Tetragonal MoRuRhSi from first principles

MoRuRhSi was derived from MoRu2Si (P4/mmm) by replacing 50% of the Ru by Rh in an ordered pattern.

We optimised the atoms and lattice with plane-wave r2SCAN in our DFT code, keeping the symmetry. We then ran RPA@r2SCAN (VASP) on the result. For comparison we relaxed it with the hybrid HSE06 (our DFT code) and PBEsol (our DFT code).

Computing times, on virtual CPUs of a shared Intel Xeon server
Method | k-points | One run
r2SCAN (our DFT code) | 9×9×9 | 70 s on 1 CPU
r2SCAN (VASP) | 9×9×9 | not given
PBEsol (our DFT code) | 9×9×9 | 52 s on 1 CPU
MS-PBEl (VASP) | 9×9×9 | not given
r2SCAN+SOC (our DFT code) | 9×9×9 | 93 s on 2 CPUs
HSE06 (our DFT code) | 7×7×7 | 49 s on 6 CPUs
RPA@r2SCAN (VASP) | n/a | not given
One run is the wall time to compute the 8-atom cell from scratch, at fixed geometry with those k-points, plus any analysis of its bands, orbitals and charges, which differs between methods. The RPA's time for a cell covers about twenty starts of its program, on the primitive cell and several k-meshes, which count as one run.

The RPA's numerical error is about 5 meV per atom in a crystal with a clear gap and 15 in one without, or at times three times that, so it doesn't resolve smaller differences. HSE06 tends to make a metal's bands too wide and its moments too large, so a GGA is often nearer to measurement. The density of states is a broadened average over interpolated bands, and can be 20% or more from the value at the Fermi level itself.

Property | r2SCAN | HSE06 | PBEsol | RPA@r2SCAN
Formation energy (eV/atom) | −0.466 | −0.586 | −0.494 | −0.420
Volume per atom (Å³) | 13.44 | 13.23 | 13.29 | n/a
Bulk modulus (GPa) | n/a | 301 | 289 | n/a
Density of states within 0.4 eV of E_F (states/eV per atom) | 0.38 | 0.27 | 0.42 | n/a
Shear modulus (GPa) | n/a | 164 | 157 | n/a
Debye temperature from elasticity (K) | n/a | 560 | 548 | n/a

It has no band gap in r2SCAN, and the states at the Fermi level are mainly Mo d and Ru d. It has none in HSE06 either.

At 0 K, r2SCAN finds no imaginary vibration at the zone centre.

data_MoRuRhSi
_symmetry_space_group_name_H-M 'I4/mmm'
_symmetry_Int_Tables_number 139
_cell_length_a 3.973
_cell_length_b 3.973
_cell_length_c 13.622
_cell_angle_alpha 90
_cell_angle_beta 90
_cell_angle_gamma 90
loop_
_atom_site_label
_atom_site_fract_x
_atom_site_fract_y
_atom_site_fract_z
Si1 0 0.5 0.25
Mo1 0 0.5 0
Rh1 0 0 0.1445
Ru1 0 0 0.3583